Relaxed structures: Ba2CaMoO6

In Ba2CaMoO6, every Ba atom was replaced by Sr or Pb. Each began in the structure of Ba2CaMoO6, and the atoms and the lattice relaxed within its symmetry.

Ba2CaMoO6 (Fm-3m), relaxed in PBEsol (Quantum ESPRESSO):
{"group": "Fm-3m", "cell": {"a": 8.344}, "sites": [["Ba", "8c", 0.25, 0.25, 0.25], ["Ca", "4a", 0, 0, 0], ["Mo", "4b", 0, 0, 0.5], ["O", "24e", 0, 0, 0.2703]]}

Sr2CaMoO6 (Fm-3m), unstable to distortion according to a learned potential, relaxed in PBEsol (Quantum ESPRESSO):
{"group": "Fm-3m", "cell": {"a": 8.208}, "sites": [["Ca", "4a", 0, 0, 0], ["Mo", "4b", 0, 0, 0.5], ["O", "24e", 0, 0, 0.2681], ["Sr", "8c", 0.25, 0.25, 0.25]]}

Pb2CaMoO6 (Fm-3m), held on the lattice of Ba2CaMoO6, relaxed in PBEsol (Quantum ESPRESSO):
{"group": "Fm-3m", "cell": {"a": 8.344}, "sites": [["Ca", "4a", 0, 0, 0], ["Mo", "4b", 0, 0, 0.5], ["O", "24e", 0, 0, 0.2702], ["Pb", "8c", 0.25, 0.25, 0.25]]}
